Relaxed structures: Al3N2P

In Al3N2P, a fraction x of the P atoms was replaced by As. Every composition used one cell of 12 atoms with 2 of these sites, and the atoms and the lattice relaxed.

Al3N2P (Cmc21), relaxed in r2SCAN (VASP):
{"group": "Cmc2_1", "cell": {"a": 10.133, "b": 5.76, "c": 5.333}, "sites": [["Al", "4a", 0, 0.2272, 0.5593], ["Al", "8b", 0.1923, 0.3536, 0.9781], ["N", "8b", 0.1766, 0.3442, 0.6202], ["P", "4a", 0, 0.1769, 0.1192]]}

Al3N2P (Cmc21), relaxed in TM (VASP):
{"group": "Cmc2_1", "cell": {"a": 10.128, "b": 5.746, "c": 5.321}, "sites": [["Al", "4a", 0, 0.2295, 0.5618], ["Al", "8b", 0.1928, 0.3536, 0.9772], ["N", "8b", 0.1769, 0.3446, 0.6198], ["P", "4a", 0, 0.1765, 0.1193]]}

Al3N2P (Cmc21), relaxed in B3PW91 (VASP):
{"group": "Cmc2_1", "cell": {"a": 10.126, "b": 5.762, "c": 5.342}, "sites": [["Al", "4a", 0, 0.2277, 0.5584], ["Al", "8b", 0.1925, 0.3536, 0.978], ["N", "8b", 0.1765, 0.3444, 0.6204], ["P", "4a", 0, 0.1763, 0.1198]]}

Al6N4AsP (Cm), relaxed in r2SCAN (VASP):
{"group": "Cm", "cell": {"a": 5.788, "b": 10.216, "c": 5.352, "beta": 90.09}, "sites": [["Al", "2a", 0.229, 0, 0.9243], ["Al", "2a", 0.262, 0.5, 0.4444], ["Al", "4b", 0.1472, 0.3077, 0.0236], ["Al", "4b", 0.3573, 0.1969, 0.5247], ["As", "2a", 0.1761, 0, 0.3803], ["N", "4b", 0.1555, 0.3233, 0.3807], ["N", "4b", 0.3459, 0.1784, 0.8804], ["P", "2a", 0.321, 0.5, 0.8824]]}

Al6N4AsP (Cm), relaxed in PBEsol (VASP):
{"group": "Cm", "cell": {"a": 5.788, "b": 10.239, "c": 5.353, "beta": 90.09}, "sites": [["Al", "2a", 0.2321, 0, 0.9216], ["Al", "2a", 0.2585, 0.5, 0.4427], ["Al", "4b", 0.147, 0.3073, 0.0241], ["Al", "4b", 0.3577, 0.1979, 0.5255], ["As", "2a", 0.1755, 0, 0.3804], ["N", "4b", 0.1551, 0.3231, 0.3808], ["N", "4b", 0.3461, 0.1787, 0.8807], ["P", "2a", 0.3219, 0.5, 0.8829]]}

Al6N4AsP (Cm), relaxed in TM (VASP):
{"group": "Cm", "cell": {"a": 5.771, "b": 10.213, "c": 5.34, "beta": 90.11}, "sites": [["Al", "2a", 0.232, 0, 0.9198], ["Al", "2a", 0.2585, 0.5, 0.4427], ["Al", "4b", 0.1472, 0.3073, 0.0247], ["Al", "4b", 0.3576, 0.1977, 0.5259], ["As", "2a", 0.1755, 0, 0.3795], ["N", "4b", 0.1551, 0.323, 0.3811], ["N", "4b", 0.3463, 0.1788, 0.881], ["P", "2a", 0.3216, 0.5, 0.8827]]}

Al6N4AsP (Cm), relaxed in B3PW91 (VASP):
{"group": "Cm", "cell": {"a": 5.79, "b": 10.208, "c": 5.363, "beta": 90.08}, "sites": [["Al", "2a", 0.2297, 0, 0.9259], ["Al", "2a", 0.2612, 0.5, 0.4453], ["Al", "4b", 0.1472, 0.3076, 0.0236], ["Al", "4b", 0.3574, 0.1972, 0.5248], ["As", "2a", 0.1754, 0, 0.3795], ["N", "4b", 0.1552, 0.3234, 0.3804], ["N", "4b", 0.3461, 0.1783, 0.88], ["P", "2a", 0.3218, 0.5, 0.8816]]}

Al6N4AsP (Cm), relaxed in HSE06 (VASP):
{"group": "Cm", "cell": {"a": 5.78, "b": 10.197, "c": 5.353, "beta": 90.08}, "sites": [["Al", "2a", 0.2305, 0, 0.925], ["Al", "2a", 0.2605, 0.5, 0.4446], ["Al", "4b", 0.1471, 0.3074, 0.0239], ["Al", "4b", 0.3575, 0.1974, 0.525], ["As", "2a", 0.1753, 0, 0.3796], ["N", "4b", 0.1552, 0.3233, 0.3805], ["N", "4b", 0.3462, 0.1784, 0.8801], ["P", "2a", 0.3219, 0.5, 0.8818]]}

Al3N2As (Cmc21), relaxed in r2SCAN (VASP):
{"group": "Cmc2_1", "cell": {"a": 10.309, "b": 5.813, "c": 5.369}, "sites": [["Al", "4a", 0, 0.2403, 0.5725], ["Al", "8b", 0.197, 0.3566, 0.9737], ["As", "4a", 0, 0.1785, 0.1177], ["N", "8b", 0.1787, 0.346, 0.6187]]}

Al3N2As (Cmc21), relaxed in PBEsol (VASP):
{"group": "Cmc2_1", "cell": {"a": 10.324, "b": 5.815, "c": 5.374}, "sites": [["Al", "4a", 0, 0.2445, 0.5748], ["Al", "8b", 0.1979, 0.3568, 0.9726], ["As", "4a", 0, 0.1773, 0.118], ["N", "8b", 0.179, 0.3467, 0.6185]]}
